Relaxed structures: Au5Ag6In3

The amount of Sn in Au5Ag6In3 was varied, by putting it in place of one In atom (site 3 of 3) in cells of 42 and 28 atoms. In each cell the atoms and the lattice relaxed.

Au5Ag6In3 (P3m1), relaxed in r2SCAN (doubtful: the k-mesh, or the interpolation on it, may be too coarse):
{"group": "P3m1", "cell": {"a": 3.014, "c": 33.089}, "sites": [["Ag", "1a", 0, 0, 0.1032], ["Ag", "1a", 0, 0, 0.5363], ["Ag", "1a", 0, 0, 0.8231], ["Ag", "1c", "2/3", "1/3", 0.3197], ["Ag", "1c", "2/3", "1/3", 0.4672], ["Ag", "1c", "2/3", "1/3", 0.7538], ["Au", "1a", 0, 0, 0.6835], ["Au", "1a", 0, 0, 0.9635], ["Au", "1c", "2/3", "1/3", 0.034], ["Au", "1c", "2/3", "1/3", 0.1731], ["Au", "1c", "2/3", "1/3", 0.8928], ["In", "1a", 0, 0, 0.2456], ["In", "1a", 0, 0, 0.3937], ["In", "1c", "2/3", "1/3", 0.6106]]}

Au5Ag6In3 (P3m1), relaxed in PBEsol (doubtful: the k-mesh, or the interpolation on it, may be too coarse):
{"group": "P3m1", "cell": {"a": 2.974, "c": 32.828}, "sites": [["Ag", "1a", 0, 0, 0.1033], ["Ag", "1a", 0, 0, 0.5365], ["Ag", "1a", 0, 0, 0.8228], ["Ag", "1c", "2/3", "1/3", 0.3202], ["Ag", "1c", "2/3", "1/3", 0.4672], ["Ag", "1c", "2/3", "1/3", 0.7536], ["Au", "1a", 0, 0, 0.6832], ["Au", "1a", 0, 0, 0.9633], ["Au", "1c", "2/3", "1/3", 0.0339], ["Au", "1c", "2/3", "1/3", 0.1733], ["Au", "1c", "2/3", "1/3", 0.8925], ["In", "1a", 0, 0, 0.2461], ["In", "1a", 0, 0, 0.3941], ["In", "1c", "2/3", "1/3", 0.61]]}

Au5Ag6In3 (P3m1), relaxed in HSE06 (doubtful: the k-mesh, or the interpolation on it, may be too coarse):
{"group": "P3m1", "cell": {"a": 3.055, "c": 32.728}, "sites": [["Ag", "1a", 0, 0, 0.1027], ["Ag", "1a", 0, 0, 0.5377], ["Ag", "1a", 0, 0, 0.8239], ["Ag", "1c", "2/3", "1/3", 0.3191], ["Ag", "1c", "2/3", "1/3", 0.4673], ["Ag", "1c", "2/3", "1/3", 0.7535], ["Au", "1a", 0, 0, 0.6829], ["Au", "1a", 0, 0, 0.9633], ["Au", "1c", "2/3", "1/3", 0.033], ["Au", "1c", "2/3", "1/3", 0.1732], ["Au", "1c", "2/3", "1/3", 0.8935], ["In", "1a", 0, 0, 0.245], ["In", "1a", 0, 0, 0.3936], ["In", "1c", "2/3", "1/3", 0.6111]]}

Sn substituting for In (site 3 of 3) in Au5Ag6In3 (P3m1), 11.1% Sn, relaxed in r2SCAN:
{"group": "P31m", "cell": {"a": 5.244, "c": 32.973}, "sites": [["Ag", "1a", 0, 0, 0.3189], ["Ag", "1a", 0, 0, 0.4668], ["Ag", "1a", 0, 0, 0.7542], ["Ag", "2b", "1/3", "2/3", 0.3191], ["Ag", "2b", "1/3", "2/3", 0.4667], ["Ag", "2b", "1/3", "2/3", 0.7553], ["Ag", "3c", 0, 0.3326, 0.8239], ["Ag", "3c", 0, 0.3333, 0.1026], ["Ag", "3c", 0, 0.3339, 0.5359], ["Au", "1a", 0, 0, 0.0336], ["Au", "1a", 0, 0, 0.1722], ["Au", "1a", 0, 0, 0.8934], ["Au", "2b", "1/3", "2/3", 0.0336], ["Au", "2b", "1/3", "2/3", 0.1723], ["Au", "2b", "1/3", "2/3", 0.8933], ["Au", "3c", 0, 0.3334, 0.9635], ["Au", "3c", 0, 0.3433, 0.6848], ["In", "2b", "1/3", "2/3", 0.6101], ["In", "3c", 0, 0.3331, 0.3932], ["In", "3c", 0, 0.3335, 0.2447], ["Sn", "1a", 0, 0, 0.614]]}

Sn substituting for In (site 3 of 3) in Au5Ag6In3 (P3m1), 11.1% Sn, relaxed in PBEsol:
{"group": "P31m", "cell": {"a": 5.176, "c": 32.665}, "sites": [["Ag", "1a", 0, 0, 0.3194], ["Ag", "1a", 0, 0, 0.4667], ["Ag", "1a", 0, 0, 0.7544], ["Ag", "2b", "1/3", "2/3", 0.3195], ["Ag", "2b", "1/3", "2/3", 0.4665], ["Ag", "2b", "1/3", "2/3", 0.7548], ["Ag", "3c", 0, 0.333, 0.8237], ["Ag", "3c", 0, 0.3333, 0.1027], ["Ag", "3c", 0, 0.335, 0.536], ["Au", "1a", 0, 0, 0.0336], ["Au", "1a", 0, 0, 0.1725], ["Au", "1a", 0, 0, 0.8932], ["Au", "2b", "1/3", "2/3", 0.0336], ["Au", "2b", "1/3", "2/3", 0.1726], ["Au", "2b", "1/3", "2/3", 0.8932], ["Au", "3c", 0, 0.3333, 0.9634], ["Au", "3c", 0, 0.3379, 0.6845], ["In", "2b", "1/3", "2/3", 0.6103], ["In", "3c", 0, 0.3332, 0.3935], ["In", "3c", 0, 0.3334, 0.2454], ["Sn", "1a", 0, 0, 0.6118]]}

Sn substituting for In (site 3 of 3) in Au5Ag6In3 (P3m1), 11.1% Sn, relaxed in HSE06:
{"group": "P31m", "cell": {"a": 5.262, "c": 33.106}, "sites": [["Ag", "1a", 0, 0, 0.3186], ["Ag", "1a", 0, 0, 0.4663], ["Ag", "1a", 0, 0, 0.7536], ["Ag", "2b", "1/3", "2/3", 0.3189], ["Ag", "2b", "1/3", "2/3", 0.4663], ["Ag", "2b", "1/3", "2/3", 0.7545], ["Ag", "3c", 0, 0.333, 0.8242], ["Ag", "3c", 0, 0.3334, 0.1031], ["Ag", "3c", 0, 0.3334, 0.5362], ["Au", "1a", 0, 0, 0.0336], ["Au", "1a", 0, 0, 0.173], ["Au", "1a", 0, 0, 0.894], ["Au", "2b", "1/3", "2/3", 0.0337], ["Au", "2b", "1/3", "2/3", 0.1731], ["Au", "2b", "1/3", "2/3", 0.8939], ["Au", "3c", 0, 0.3335, 0.9638], ["Au", "3c", 0, 0.3423, 0.6838], ["In", "2b", "1/3", "2/3", 0.61], ["In", "3c", 0, 0.3331, 0.3929], ["In", "3c", 0, 0.3335, 0.2448], ["Sn", "1a", 0, 0, 0.6136]]}

Sn substituting for In (site 3 of 3) in Au5Ag6In3 (P3m1), 16.7% Sn, relaxed in r2SCAN:
28
Lattice="3.0349 0 0 -1.5174 2.6283 0 0 0 65.7322" pbc="T T T"
Au 1.517 0.876 1.067
Ag 0 0 3.339
Au 1.517 0.876 5.63
In 0 0 7.991
Ag 1.517 0.876 10.413
In 0 0 12.837
Ag 1.517 0.876 15.241
Ag 0 0 17.507
Sn 1.517 0.876 20.096
Au 0 0 22.575
Ag 1.517 0.876 24.868
Ag 0 0 27.14
Au 1.517 0.876 29.426
Au 0 0 31.739
Au 1.517 0.876 34.045
Ag 0 0 36.317
Au 1.517 0.876 38.609
In 0 0 40.975
Ag 1.517 0.876 43.401
In 0 0 45.83
Ag 1.517 0.876 48.241
Ag 0 0 50.516
In 1.517 0.876 52.942
Au 0 0 55.317
Ag 1.517 0.876 57.62
Ag 0 0 59.896
Au 1.517 0.876 62.178
Au 0 0 64.493

Sn substituting for In (site 3 of 3) in Au5Ag6In3 (P3m1), 16.7% Sn, relaxed in PBEsol:
28
Lattice="2.9917 0 0 -1.4959 2.5909 0 0 0 65.2882" pbc="T T T"
Au 1.496 0.864 1.061
Ag 0 0 3.323
Au 1.496 0.864 5.6
In 0 0 7.962
Ag 1.496 0.864 10.366
In 0 0 12.77
Ag 1.496 0.864 15.144
Ag 0 0 17.402
Sn 1.496 0.864 19.932
Au 0 0 22.41
Ag 1.496 0.864 24.69
Ag 0 0 26.944
Au 1.496 0.864 29.217
Au 0 0 31.517
Au 1.496 0.864 33.813
Ag 0 0 36.073
Au 1.496 0.864 38.352
In 0 0 40.715
Ag 1.496 0.864 43.121
In 0 0 45.529
Ag 1.496 0.864 47.908
Ag 0 0 50.17
In 1.496 0.864 52.562
Au 0 0 54.938
Ag 1.496 0.864 57.225
Ag 0 0 59.483
Au 1.496 0.864 61.753
Au 0 0 64.054

Sn substituting for In (site 3 of 3) in Au5Ag6In3 (P3m1), 16.7% Sn, relaxed in HSE06:
28
Lattice="3.0412 0 0 -1.5206 2.6337 0 0 0 66.2653" pbc="T T T"
Au 1.521 0.878 1.047
Ag 0 0 3.345
Au 1.521 0.878 5.665
In 0 0 8.039
Ag 1.521 0.878 10.481
In 0 0 12.926
Ag 1.521 0.878 15.342
Ag 0 0 17.653
Sn 1.521 0.878 20.269
Au 0 0 22.757
Ag 1.521 0.878 25.089
Ag 0 0 27.401
Au 1.521 0.878 29.702
Au 0 0 32.005
Au 1.521 0.878 34.306
Ag 0 0 36.603
Au 1.521 0.878 38.924
In 0 0 41.299
Ag 1.521 0.878 43.742
In 0 0 46.199
Ag 1.521 0.878 48.632
Ag 0 0 50.946
In 1.521 0.878 53.379
Au 0 0 55.757
Ag 1.521 0.878 58.084
Ag 0 0 60.404
Au 1.521 0.878 62.709
Au 0 0 65.009
